Trigonal Ga2Y3N5 from first principles

Ga2Y3N5 was built from Ga2Al3N5 (R3m; itself made from AlN by substitution) by replacing Al by Y.

Our DFT code relaxed the cell in r2SCAN, with our DFT code's soft PAW datasets, plane waves to 500 eV, Gaussian smearing of 0.02 eV. That geometry also served for the hybrid HSE06 (our DFT code). A copy was also relaxed with PBEsol (our DFT code).

Computing times, on virtual CPUs of a shared AMD EPYC server
Method | k-points | One run
r2SCAN (our DFT code) | 9×9×9 | 92 s on 1 CPU
PBEsol (our DFT code) | 9×9×9 | 73 s on 1 CPU
r2SCAN+D3(BJ)-ATM (our DFT code) | 9×9×9 | 84 s on 1 CPU
rMS-RPBEl (VASP) | 9×9×9 | not given
HSE06 (our DFT code) | 5×5×5 | 63 s on 2 CPUs
HSE12+SOC (our DFT code) | 5×5×5 | 5.2 min on 8 CPUs
One run is the wall time to compute the 10-atom cell from scratch, at fixed geometry with those k-points, plus any analysis of its bands, orbitals and charges, which differs between methods.

The crystal is trigonal (R3m). Its primitive cell in JSON:
{"lattice_angstrom": [[3.5204, 0.0, 0.0], [-1.7602, -3.0487, 0.0], [0.0, 2.0325, -14.4611]], "species": ["N", "N", "N", "N", "N", "Y", "Y", "Y", "Ga", "Ga"], "fractional": [[0.3475, 0.695, 0.0425], [0.7528, 0.5055, 0.2583], [0.1443, 0.2886, 0.4329], [0.5507, 0.1015, 0.6522], [0.956, 0.9119, 0.8679], [0.4004, 0.8009, 0.2013], [0.1973, 0.3946, 0.5918], [0.6034, 0.2069, 0.8103], [0.0004, 0.0008, 0.0011], [0.7972, 0.5944, 0.3916]]}

Property | r2SCAN | HSE06 | PBEsol
Band gap (eV) | 1.29 | 2.07 | 0.96
Formation energy (eV/atom) | −1.069 | n/a | −0.973
Volume per atom (Å³) | 15.52 | n/a | 15.28
Mean static permittivity | 13.7 | n/a | n/a
Harmonic-mean electron mass (m_e) | 0.183 | n/a | 0.171

In r2SCAN the gap is indirect; the valence edge is mainly N p; the conduction edge is mainly N s and Ga s.

At 0 K, r2SCAN finds no imaginary vibration at the zone centre.